Relaxed structures: TaW3N4

One point defect at a time was put into TaW3N4: N vacancy (site 3 of 4); Ta vacancy; H interstitial. The perfect cell has 32 atoms. Its lattice was held, and the atoms relaxed.

TaW3N4 (Pmm2), relaxed in r2SCAN:
{"group": "Pmm2", "cell": {"a": 2.875, "b": 2.883, "c": 9.962}, "sites": [["N", "1a", 0, 0, 0.1654], ["N", "1a", 0, 0, 0.6692], ["N", "1c", 0.5, 0, 0.4155], ["N", "1c", 0.5, 0, 0.9171], ["Ta", "1b", 0, 0.5, 0.5005], ["W", "1b", 0, 0.5, 0.0003], ["W", "1d", 0.5, 0.5, 0.2464], ["W", "1d", 0.5, 0.5, 0.7525]]}

TaW3N4 (Pmm2), relaxed in PBEsol:
{"group": "Pmm2", "cell": {"a": 2.863, "b": 2.868, "c": 9.928}, "sites": [["N", "1a", 0, 0, 0.1655], ["N", "1a", 0, 0, 0.6692], ["N", "1c", 0.5, 0, 0.4151], ["N", "1c", 0.5, 0, 0.9171], ["Ta", "1b", 0, 0.5, 0.5004], ["W", "1b", 0, 0.5, 0.0002], ["W", "1d", 0.5, 0.5, 0.2467], ["W", "1d", 0.5, 0.5, 0.7525]]}

A neutral N vacancy (site 3 of 4) in TaW3N4 (Pmm2), 32-atom cell, relaxed in r2SCAN:
{"group": "Fmm2", "cell": {"a": 5.767, "b": 11.499, "c": 19.924}, "sites": [["N", "4a", 0, 0, 0.1646], ["N", "4a", 0, 0, 0.4169], ["N", "4a", 0, 0, 0.9173], ["N", "8c", 0, 0.1223, 0.0403], ["N", "8c", 0, 0.1246, 0.7926], ["N", "8c", 0, 0.1259, 0.5422], ["N", "8c", 0, 0.1262, 0.293], ["N", "8c", 0, 0.2485, 0.4178], ["N", "8c", 0, 0.2498, 0.6658], ["Ta", "8b", 0.25, 0.25, 0.2497], ["Ta", "8d", 0.2495, 0, 0.7494], ["W", "8b", 0.25, 0.25, 0.0007], ["W", "8d", 0.2495, 0, 0.5006], ["W", "16e", 0.2468, 0.1235, 0.6236], ["W", "16e", 0.249, 0.1248, 0.876]]}

A neutral N vacancy (site 3 of 4) in TaW3N4 (Pmm2), 32-atom cell, relaxed in PBEsol:
{"group": "Fmm2", "cell": {"a": 5.737, "b": 11.453, "c": 19.856}, "sites": [["N", "4a", 0, 0, 0.1647], ["N", "4a", 0, 0, 0.4169], ["N", "4a", 0, 0, 0.9173], ["N", "8c", 0, 0.1226, 0.0404], ["N", "8c", 0, 0.1245, 0.7925], ["N", "8c", 0, 0.1256, 0.5424], ["N", "8c", 0, 0.126, 0.2931], ["N", "8c", 0, 0.2485, 0.4178], ["N", "8c", 0, 0.2497, 0.6656], ["Ta", "8b", 0.25, 0.25, 0.2497], ["Ta", "8d", 0.2499, 0, 0.7495], ["W", "8b", 0.25, 0.25, 0.0006], ["W", "8d", 0.2495, 0, 0.5005], ["W", "16e", 0.2479, 0.1239, 0.6235], ["W", "16e", 0.249, 0.1247, 0.876]]}

A neutral Ta vacancy in TaW3N4 (Pmm2), 32-atom cell, relaxed in r2SCAN:
{"group": "Fmm2", "cell": {"a": 5.767, "b": 11.499, "c": 19.924}, "sites": [["N", "8b", 0.25, 0.25, 0.1672], ["N", "8b", 0.25, 0.25, 0.4166], ["N", "8d", 0.2372, 0, 0.414], ["N", "8d", 0.245, 0, 0.1666], ["N", "16e", 0.2353, 0.1278, 0.545], ["N", "16e", 0.2445, 0.1252, 0.2904], ["Ta", "4a", 0, 0, 0.5003], ["Ta", "8c", 0, 0.2435, 0.0015], ["W", "4a", 0, 0, 0.25], ["W", "4a", 0, 0, 0.7505], ["W", "8c", 0, 0.1229, 0.124], ["W", "8c", 0, 0.1232, 0.8733], ["W", "8c", 0, 0.1236, 0.3736], ["W", "8c", 0, 0.1282, 0.6254], ["W", "8c", 0, 0.2489, 0.7503]]}

A neutral Ta vacancy in TaW3N4 (Pmm2), 32-atom cell, relaxed in PBEsol:
{"group": "Fmm2", "cell": {"a": 5.737, "b": 11.453, "c": 19.856}, "sites": [["N", "8b", 0.25, 0.25, 0.1671], ["N", "8b", 0.25, 0.25, 0.4165], ["N", "8d", 0.2388, 0, 0.4141], ["N", "8d", 0.2456, 0, 0.1664], ["N", "16e", 0.2364, 0.1274, 0.545], ["N", "16e", 0.2453, 0.1252, 0.2904], ["Ta", "4a", 0, 0, 0.5003], ["Ta", "8c", 0, 0.2438, 0.0015], ["W", "4a", 0, 0, 0.2499], ["W", "4a", 0, 0, 0.7503], ["W", "8c", 0, 0.123, 0.8733], ["W", "8c", 0, 0.1231, 0.124], ["W", "8c", 0, 0.1238, 0.3735], ["W", "8c", 0, 0.128, 0.6255], ["W", "8c", 0, 0.2493, 0.7502]]}

A neutral H interstitial in TaW3N4 (Pmm2), 32-atom cell, relaxed in r2SCAN:
{"group": "Fmm2", "cell": {"a": 5.767, "b": 11.499, "c": 19.924}, "sites": [["H", "4a", 0, 0, 0.0748], ["N", "8b", 0.25, 0.25, 0.1638], ["N", "8b", 0.25, 0.25, 0.4117], ["N", "8d", 0.2334, 0, 0.412], ["N", "8d", 0.2474, 0, 0.666], ["N", "16e", 0.2419, 0.1272, 0.5368], ["N", "16e", 0.2498, 0.126, 0.2885], ["Ta", "8c", 0, 0.1255, 0.6213], ["Ta", "8c", 0, 0.1286, 0.1238], ["W", "4a", 0, 0, 0.2497], ["W", "4a", 0, 0, 0.4964], ["W", "4a", 0, 0, 0.7482], ["W", "4a", 0, 0, 0.9847], ["W", "8c", 0, 0.1184, 0.8738], ["W", "8c", 0, 0.1261, 0.3697], ["W", "8c", 0, 0.2473, 0.2469], ["W", "8c", 0, 0.2492, 0.4953]]}

A neutral H interstitial in TaW3N4 (Pmm2), 32-atom cell, relaxed in PBEsol:
{"group": "Fmm2", "cell": {"a": 5.737, "b": 11.453, "c": 19.856}, "sites": [["H", "4a", 0, 0, 0.0749], ["N", "8b", 0.25, 0.25, 0.164], ["N", "8b", 0.25, 0.25, 0.4119], ["N", "8d", 0.2371, 0, 0.4116], ["N", "8d", 0.2479, 0, 0.666], ["N", "16e", 0.2432, 0.127, 0.5366], ["N", "16e", 0.25, 0.126, 0.7885], ["Ta", "8c", 0, 0.1252, 0.6213], ["Ta", "8c", 0, 0.1286, 0.1238], ["W", "4a", 0, 0, 0.2493], ["W", "4a", 0, 0, 0.496], ["W", "4a", 0, 0, 0.7481], ["W", "4a", 0, 0, 0.9859], ["W", "8c", 0, 0.1204, 0.8729], ["W", "8c", 0, 0.1259, 0.3702], ["W", "8c", 0, 0.2482, 0.247], ["W", "8c", 0, 0.2494, 0.4952]]}
